Relaxed structures: Sr2MgAu3Al4

One point defect at a time was put into Sr2MgAu3Al4: Au vacancy (4-fold site); Mg-on-Au antisite (4-fold site); Sr interstitial. The perfect cell has 30 atoms. Its lattice was held, and the atoms relaxed.

Sr2MgAu3Al4 (P-4m2), relaxed in r2SCAN:
{"group": "P-4m2", "cell": {"a": 4.441, "c": 11.051}, "sites": [["Al", "1c", 0.5, 0.5, 0.5], ["Al", "1d", 0, 0, 0.5], ["Al", "2g", 0, 0.5, 0.143], ["Au", "1b", 0.5, 0.5, 0], ["Au", "2g", 0, 0.5, 0.3758], ["Mg", "1a", 0, 0, 0], ["Sr", "2g", 0, 0.5, 0.7444]]}

Sr2MgAu3Al4 (P-4m2), relaxed in PBEsol:
{"group": "P-4m2", "cell": {"a": 4.406, "c": 11.016}, "sites": [["Al", "1c", 0.5, 0.5, 0.5], ["Al", "1d", 0, 0, 0.5], ["Al", "2g", 0, 0.5, 0.1437], ["Au", "1b", 0.5, 0.5, 0], ["Au", "2g", 0, 0.5, 0.3751], ["Mg", "1a", 0, 0, 0], ["Sr", "2g", 0, 0.5, 0.7439]]}

Sr2MgAu3Al4 (P-4m2), relaxed in r2SCAN+D3(BJ)-ATM:
{"group": "P-4m2", "cell": {"a": 4.423, "c": 11.009}, "sites": [["Al", "1c", 0.5, 0.5, 0.5], ["Al", "1d", 0, 0, 0.5], ["Al", "2g", 0, 0.5, 0.1428], ["Au", "1b", 0.5, 0.5, 0], ["Au", "2g", 0, 0.5, 0.3753], ["Mg", "1a", 0, 0, 0], ["Sr", "2g", 0, 0.5, 0.7446]]}

A neutral Au vacancy (4-fold site) in Sr2MgAu3Al4 (P-4m2), 30-atom cell, relaxed in r2SCAN:
{"group": "C222", "cell": {"a": 6.281, "b": 18.844, "c": 11.051}, "sites": [["Al", "2c", 0, 0.5, 0.5], ["Al", "2d", 0, 0, 0.5], ["Al", "4h", 0, 0.1632, 0.5], ["Al", "4h", 0, 0.3372, 0.5], ["Al", "4k", 0.25, 0.25, 0.8478], ["Al", "8l", 0.2254, 0.4072, 0.1462], ["Au", "4g", 0, 0.3286, 0], ["Au", "4k", 0.25, 0.25, 0.6164], ["Au", "8l", 0.2471, 0.4178, 0.3736], ["Mg", "2b", 0, 0.5, 0], ["Mg", "4g", 0, 0.1726, 0], ["Sr", "4k", 0.25, 0.25, 0.2649], ["Sr", "8l", 0.2389, 0.0814, 0.746]]}

A neutral Au vacancy (4-fold site) in Sr2MgAu3Al4 (P-4m2), 30-atom cell, relaxed in PBEsol:
{"group": "C222", "cell": {"a": 6.231, "b": 18.693, "c": 11.016}, "sites": [["Al", "2c", 0, 0.5, 0.5], ["Al", "2d", 0, 0, 0.5], ["Al", "4h", 0, 0.1639, 0.5], ["Al", "4h", 0, 0.3364, 0.5], ["Al", "4k", 0.25, 0.25, 0.8482], ["Al", "8l", 0.2263, 0.4077, 0.147], ["Au", "4g", 0, 0.3286, 0], ["Au", "4k", 0.25, 0.25, 0.618], ["Au", "8l", 0.2475, 0.4177, 0.3736], ["Mg", "2b", 0, 0.5, 0], ["Mg", "4g", 0, 0.1714, 0], ["Sr", "4k", 0.25, 0.25, 0.2643], ["Sr", "8l", 0.2398, 0.0816, 0.7448]]}

A neutral Au vacancy (4-fold site) in Sr2MgAu3Al4 (P-4m2), 30-atom cell, relaxed in r2SCAN+D3(BJ)-ATM:
{"group": "C222", "cell": {"a": 6.255, "b": 18.764, "c": 11.009}, "sites": [["Al", "2c", 0, 0.5, 0.5], ["Al", "2d", 0, 0, 0.5], ["Al", "4h", 0, 0.1631, 0.5], ["Al", "4h", 0, 0.3373, 0.5], ["Al", "4k", 0.25, 0.25, 0.8478], ["Al", "8l", 0.2269, 0.4075, 0.1455], ["Au", "4g", 0, 0.3286, 0], ["Au", "4k", 0.25, 0.25, 0.6166], ["Au", "8l", 0.2472, 0.4179, 0.373], ["Mg", "2b", 0, 0.5, 0], ["Mg", "4g", 0, 0.1727, 0], ["Sr", "4k", 0.25, 0.25, 0.2647], ["Sr", "8l", 0.2394, 0.0814, 0.7466]]}

A neutral Mg-on-Au antisite (4-fold site) in Sr2MgAu3Al4 (P-4m2), 30-atom cell, relaxed in r2SCAN:
{"group": "C222", "cell": {"a": 6.281, "b": 18.844, "c": 11.051}, "sites": [["Al", "2c", 0, 0.5, 0.5], ["Al", "2d", 0, 0, 0.5], ["Al", "4h", 0, 0.1668, 0.5], ["Al", "4h", 0, 0.3331, 0.5], ["Al", "4k", 0.25, 0.25, 0.8545], ["Al", "8l", 0.2312, 0.4104, 0.1481], ["Au", "4g", 0, 0.3303, 0], ["Au", "4k", 0.25, 0.25, 0.623], ["Au", "8l", 0.2476, 0.4162, 0.378], ["Mg", "2a", 0, 0, 0], ["Mg", "2b", 0, 0.5, 0], ["Mg", "4g", 0, 0.1686, 0], ["Sr", "4k", 0.25, 0.25, 0.259], ["Sr", "8l", 0.2431, 0.0827, 0.7409]]}

A neutral Mg-on-Au antisite (4-fold site) in Sr2MgAu3Al4 (P-4m2), 30-atom cell, relaxed in PBEsol:
{"group": "C222", "cell": {"a": 6.231, "b": 18.693, "c": 11.016}, "sites": [["Al", "2c", 0, 0.5, 0.5], ["Al", "2d", 0, 0, 0.5], ["Al", "4h", 0, 0.1667, 0.5], ["Al", "4h", 0, 0.3332, 0.5], ["Al", "4k", 0.25, 0.25, 0.8533], ["Al", "8l", 0.2301, 0.41, 0.1488], ["Au", "4g", 0, 0.33, 0], ["Au", "4k", 0.25, 0.25, 0.6233], ["Au", "8l", 0.2477, 0.4163, 0.3773], ["Mg", "2a", 0, 0, 0], ["Mg", "2b", 0, 0.5, 0], ["Mg", "4g", 0, 0.1687, 0], ["Sr", "4k", 0.25, 0.25, 0.2599], ["Sr", "8l", 0.2427, 0.0826, 0.7404]]}

A neutral Mg-on-Au antisite (4-fold site) in Sr2MgAu3Al4 (P-4m2), 30-atom cell, relaxed in r2SCAN+D3(BJ)-ATM:
{"group": "C222", "cell": {"a": 6.255, "b": 18.764, "c": 11.009}, "sites": [["Al", "2c", 0, 0.5, 0.5], ["Al", "2d", 0, 0, 0.5], ["Al", "4h", 0, 0.1668, 0.5], ["Al", "4h", 0, 0.3331, 0.5], ["Al", "4k", 0.25, 0.25, 0.8547], ["Al", "8l", 0.2315, 0.4105, 0.1479], ["Au", "4g", 0, 0.3303, 0], ["Au", "4k", 0.25, 0.25, 0.6234], ["Au", "8l", 0.2477, 0.4162, 0.3776], ["Mg", "2a", 0, 0, 0], ["Mg", "2b", 0, 0.5, 0], ["Mg", "4g", 0, 0.1686, 0], ["Sr", "4k", 0.25, 0.25, 0.2588], ["Sr", "8l", 0.2432, 0.0827, 0.7413]]}

A neutral Sr interstitial in Sr2MgAu3Al4 (P-4m2), 30-atom cell, relaxed in r2SCAN:
31
Lattice="4.4415 4.4415 0 8.883 -4.4415 0 0 0 -11.0515" pbc="T T T"
Mg 13.165 0.031 -10.966
Au 6.321 2.143 -11
Al 7.562 -0.052 -10.934
Al 2.213 -0.211 -9.509
Al 11.156 0.669 -9.012
Sr 5.621 -0.521 -8.654
Sr 9.098 -2.097 -8.194
Sr 4.134 2.452 -8.224
Sr 8.252 1.626 -8.118
Au 2.214 0.005 -7.039
Au 11.066 -0.009 -6.684
Au 6.61 0.095 -6.075
Al 0.044 0.034 -5.545
Al 2.126 2.117 -5.483
Al 6.52 -2.312 -5.412
Al 4.159 -0.063 -5.433
Al 6.505 2.491 -5.406
Al 8.97 -0.07 -5.28
Au 8.806 -2.29 -4.072
Au 4.316 2.199 -4.111
Au 8.704 2.169 -3.992
Sr 11.152 -0.067 -2.968
Sr 6.445 -0.094 -2.879
Sr 2.041 -0.035 -2.776
Al 4.303 2.223 -1.563
Al 8.688 -2.133 -1.549
Al 8.745 1.79 -1.446
Mg 4.324 -0.166 -0.29
Au 2.184 1.667 -0.183
Au 6.491 -2.306 -0.11
Mg 10.15 -0.403 -0.033

A neutral Sr interstitial in Sr2MgAu3Al4 (P-4m2), 30-atom cell, relaxed in PBEsol:
31
Lattice="4.406 4.406 0 8.8118 -4.4059 0 0 0 -11.0157" pbc="T T T"
Au 6.297 2.161 -10.986
Al 7.492 -0.045 -10.872
Mg 13.063 0.026 -10.923
Al 2.201 -0.201 -9.462
Al 11.068 0.703 -8.985
Sr 5.556 -0.51 -8.63
Sr 4.106 2.44 -8.186
Sr 9.019 -2.068 -8.15
Sr 8.185 1.608 -8.076
Au 2.191 0.01 -7.011
Au 10.975 -0.019 -6.677
Au 6.563 0.086 -6.075
Al 0.033 0.028 -5.521
Al 2.109 2.102 -5.462
Al 6.469 -2.302 -5.389
Al 4.134 -0.058 -5.411
Al 6.452 2.465 -5.384
Al 8.902 -0.072 -5.253
Au 8.733 -2.279 -4.051
Au 4.28 2.183 -4.092
Au 8.633 2.155 -3.986
Sr 11.057 -0.072 -2.953
Sr 6.397 -0.103 -2.871
Sr 2.028 -0.027 -2.782
Al 4.287 2.207 -1.57
Al 8.618 -2.12 -1.548
Al 8.658 1.751 -1.472
Mg 4.291 -0.188 -0.302
Au 2.186 1.644 -0.186
Au 6.418 -2.281 -0.128
Mg 10.069 -0.412 -0.021

A neutral Sr interstitial in Sr2MgAu3Al4 (P-4m2), 30-atom cell, relaxed in r2SCAN+D3(BJ)-ATM:
31
Lattice="4.4227 4.4227 0 8.8453 -4.4227 0 0 0 -11.0086" pbc="T T T"
Au 6.302 2.132 -10.96
Al 7.547 -0.054 -10.884
Mg 13.11 0.03 -10.92
Al 2.2 -0.214 -9.47
Al 11.107 0.674 -8.978
Sr 5.587 -0.49 -8.636
Sr 9.049 -2.08 -8.162
Sr 4.113 2.442 -8.193
Sr 8.233 1.629 -8.077
Au 2.201 0.006 -7.014
Au 11.018 -0.013 -6.661
Au 6.582 0.091 -6.062
Al 0.041 0.032 -5.522
Al 2.114 2.106 -5.461
Al 6.492 -2.305 -5.392
Al 4.141 -0.063 -5.412
Al 6.474 2.477 -5.387
Al 8.931 -0.072 -5.257
Au 4.296 2.187 -4.089
Au 8.766 -2.282 -4.05
Au 8.664 2.16 -3.977
Sr 11.103 -0.068 -2.954
Sr 6.419 -0.097 -2.863
Sr 2.031 -0.034 -2.768
Al 4.288 2.215 -1.553
Al 8.652 -2.124 -1.538
Al 8.708 1.774 -1.448
Mg 4.303 -0.176 -0.3
Au 2.178 1.656 -0.178
Au 6.459 -2.29 -0.109
Mg 10.122 -0.403 -0.037
